Computed properties of SrAg2GaSn (I4mm)

This crystal was derived from SrAg2GaGe (I4mm) by replacing Ge by Sn.

Method
We optimised the atoms and lattice with plane-wave r2SCAN in our DFT code, keeping the symmetry. For comparison we relaxed it with the hybrid HSE06 (our DFT code).

Computing times, on virtual CPUs of a shared AMD EPYC server
Method | k-points | One run
r2SCAN (our DFT code) | 8×8×8 | 51 s on 1 CPU
HSE06 (our DFT code) | 7×7×7 | 69 s on 6 CPUs
HISS (our DFT code) | 7×7×7 | 79 s on 4 CPUs
One run is the wall time to compute the 5-atom cell from scratch, at fixed geometry with those k-points, plus any analysis of its bands, orbitals and charges, which differs between methods.

The plasma energy is the unscreened one, from the bands' slopes on the Fermi surface, which was sampled on a fine grid of its own, and not on the k-mesh. It is not the plasmon's energy, which is shifted by transitions between bands. Among metals that have been measured, Drude fits to optical data mostly come within 10% of such values for simple and noble metals. They are up to about 40% lower for transition metals and their compounds, and lower still for strongly correlated ones. The mean over directions is a root mean square. The product ρλ of resistivity and mean free path follows from the Fermi surface alone, which was sampled on a fine grid of its own, and not on the k-mesh. It assumes one mean free path λ for all electrons, and gives neither ρ nor λ by itself. The smaller it is, the less resistivity a thin film's or wire's surfaces add. As a guide to real films it is rough: among metals that have been measured, fits to resistivity against thickness match it for some, and are larger for most, at times tenfold. The mean over directions is a harmonic one. HSE06 tends to make a metal's bands too wide and its moments too large, so a GGA is often nearer to measurement.

Structure
The crystal is tetragonal, I4mm (No. 107), with a = 4.661 Å, c = 10.901 Å. Its sites are Ga 2a (0, 0, 0.6310); Sn 2a (0, 0, 0.3853); Sr 2a (0, 0, 0.0039); Ag 4b (0, 1/2, 0.2454).

Properties
Formation energy (eV/atom): r2SCAN gives −0.361, HSE06 gives −0.339
Volume per atom (Å³): r2SCAN gives 23.68, HSE06 gives 24.04
Drude plasma energy (mean over directions), in eV: r2SCAN gives 5.48
Resistivity times mean free path, ρλ (mean over directions), in 10⁻¹⁶ Ω m²: r2SCAN gives 14.3

It has no band gap in r2SCAN. It has none in HSE06 or HISS either. r2SCAN-L in the program VASP has no result, as it failed a test of convergence.

Stability
At 0 K, PBEsol in the program VASP finds no imaginary vibration at the zone centre, though the machine-learned potential SevenNet-0 finds it unstable, with imaginary vibration at the zone centre (down to 28i cm⁻¹).